Na2AlInH8 (Amm2)

Na2AlInH8 was modelled from NaGaH4 (Cmcm) by replacing Ga by In, then replacing 50% of the In by Al in an ordered pattern.

Method
r2SCAN: meta-GGA DFT (our DFT code), gave the structure
HSE06: hybrid DFT (VASP), at the r2SCAN geometry
PBEsol: plane-wave DFT (our DFT code), relaxed for itself

Computing times, on virtual CPUs of a shared AMD EPYC server
Method | k-points | One run
r2SCAN (our DFT code) | 6×6×4 | 39 s on 1 CPU
PBEsol (our DFT code) | 6×6×4 | 32 s on 1 CPU
r2SCAN+D3(BJ)-ATM (our DFT code) | 6×6×4 | 28 s on 1 CPU
HSE06 (VASP) | 3×3×2 | not given
DD-RSH-CAM (VASP) | 3×3×2 | not given
RPA@r2SCAN (VASP) | n/a | not given
HSE06+BSE (VASP) | 7×7×4 | not given
One run is the wall time to compute the 12-atom cell from scratch, at fixed geometry with those k-points, plus any analysis of its bands, orbitals and charges, which differs between methods. One run of DD-RSH-CAM (VASP) leaves out the run for its permittivity. The time of a method with +BSE in its name includes its semilocal bands and screening, but not the run whose gap it borrows. The RPA's time for a cell covers about twenty starts of its program, on the primitive cell and several k-meshes, which count as one run.

Properties
Band gap (eV): r2SCAN gives 4.96, HSE06 gives 5.54, PBEsol gives 4.12
Formation energy (eV/atom): r2SCAN gives −0.110, PBEsol gives −0.048
Volume per atom (Å³): r2SCAN gives 14.07, PBEsol gives 13.70
Mean static permittivity: r2SCAN gives 7.2
Bulk modulus (GPa): PBEsol gives 14
Harmonic-mean electron mass (m_e): r2SCAN gives 0.680, PBEsol gives 0.651

In r2SCAN the gap is indirect; the valence edge is mainly H s. The hybrid DD-RSH-CAM in the program VASP disagrees on the band gap, giving 7.28 eV. MS1 in the program VASP has no result, as its relaxation didn't settle in 14 steps. Excitons were added by the Bethe-Salpeter equation (HSE06+BSE, in VASP), on PBEsol bands moved rigidly to the gap of HSE06. In tests, such excitons' binding energies lay up to 35% above those of published calculations. The ions are held still. In a polar crystal their screening weakens the real binding, at times severalfold if it is well under 1 eV. The equation's k-mesh and limited bands can put its refractive index 5% off, or 10% near the absorption edge. HSE06's gap is often 1 to 3 eV too narrow in a wide-gap crystal, and about 1 eV in a thin film, which puts the excitons too low by as much, and an index up to 15% too high. In HSE06+BSE, the lowest direct exciton's binding energy is 0.83 eV, the lowest bright exciton's energy is 5.07 eV and the mean refractive index at 589 nm is 1.96. The binding energy counts from the smallest direct gap, and that exciton is bright.

Stability
At 0 K, r2SCAN finds no imaginary vibration at the zone centre, though PBEsol finds a vibration that is very soft or unstable. The RPA's numerical error is about 5 meV per atom in a crystal with a clear gap and 15 in one without, or at times three times that, so it doesn't resolve smaller differences. In RPA@r2SCAN (VASP), at the r2SCAN geometry, this crystal's formation energy from the elements is −0.113 eV/atom, and its energy of mixing from NaInH4 and NaAlH4 in the Cmcm structure is 2.7 meV/atom.

Structure
data_Na2AlInH8
_symmetry_space_group_name_H-M 'Amm2'
_symmetry_Int_Tables_number 38
_cell_length_a 7.115
_cell_length_b 7.184
_cell_length_c 6.605
_cell_angle_alpha 90
_cell_angle_beta 90
_cell_angle_gamma 90
loop_
_atom_site_label
_atom_site_fract_x
_atom_site_fract_y
_atom_site_fract_z
H1 0.1947 0 0.8106
H2 0.3185 0 0.2018
H3 0.5 0.1834 0.4958
H4 0 0.1974 0.4871
Na1 0.5 0 0.8719
Na2 0 0 0.1401
Al1 0.5 0 0.3515
In1 0 0 0.6459

Na has 8 H at 2.21 to 2.81 Å; Al has 4 H at 1.63 Å; In has 4 H at 1.76 Å.